Relaxed structures: Sb2Se3

The amount of Ti in Sb2Se3 was varied, by putting it in place of one Sb atom (6-fold site) in cells of 40 and 20 atoms. In each cell the atoms and the lattice relaxed.

Ti substituting for Sb (6-fold site) in Sb2Se3 (Pnma), 6.25% Ti, spin-polarized, relaxed in PBE+D3(BJ) (VASP):
40
Lattice="0 -7.9823 0 11.5405 0 -0.022 -0.0215 3.9912 11.1214" pbc="T T T"
Sb 1.792 -5.032 0.568
Se 7.275 -4.979 0.559
Sb 1.792 -0.955 0.568
Se 7.275 -1.008 0.559
Se 10.905 -5.145 1.658
Se 10.905 -0.841 1.658
Sb 5.961 -6.985 1.808
Sb 5.938 -2.993 1.878
Se 2.497 -2.993 2.317
Se 2.359 -6.985 2.407
Se 8.29 -2.993 3.31
Se 8.392 0.998 3.311
Ti 11.487 0.998 3.563
Sb 0.13 -2.993 3.747
Se 5.145 -5.011 4.036
Se 5.145 -0.976 4.036
Se 1.334 -5.129 4.869
Se 1.334 -0.858 4.869
Sb 7.574 -4.987 5.104
Sb 7.574 -1 5.104
Sb 3.953 -2.993 5.919
Sb 3.964 0.998 5.942
Se 10.181 0.998 5.926
Se 10.046 -2.993 6.221
Se 6.376 -2.993 6.998
Se 6.395 0.998 7.036
Sb 11.453 -5.008 7.386
Sb 11.453 -0.979 7.386
Se 3.229 -4.973 7.741
Se 3.229 -1.013 7.741
Se 9.046 -0.96 8.838
Se 9.046 2.956 8.838
Sb 5.558 -0.986 9.199
Sb 5.558 2.981 9.199
Se 0.672 -2.993 9.65
Se 0.658 0.998 9.727
Se 4.23 0.998 10.507
Se 4.249 -2.993 10.551
Sb 9.725 0.998 10.573
Sb 9.796 -2.993 10.662

Ti substituting for Sb (6-fold site) in Sb2Se3 (Pnma), 12.5% Ti, spin-polarized, relaxed in PBE+D3(BJ) (VASP):
20
Lattice="0 3.9404 0 -0.0513 0 11.0762 11.431 0 -0.0524" pbc="T T T"
Se 7.238 2.955 0.533
Sb 1.807 2.955 0.669
Sb 5.86 0.985 1.749
Se 10.805 2.955 1.746
Se 2.292 0.985 2.496
Se 8.372 0.985 3.271
Ti 11.272 0.985 3.594
Se 5.124 2.955 3.991
Se 1.184 2.955 4.801
Sb 7.567 2.955 5.062
Sb 3.874 0.985 5.819
Se 10.062 0.985 5.97
Se 6.296 0.985 6.966
Sb -0.002 2.955 7.344
Se 3.167 2.955 7.673
Se 8.926 2.955 8.733
Sb 5.5 2.955 9.116
Se 0.666 0.985 9.711
Se 4.152 0.985 10.5
Sb 9.635 0.985 10.494
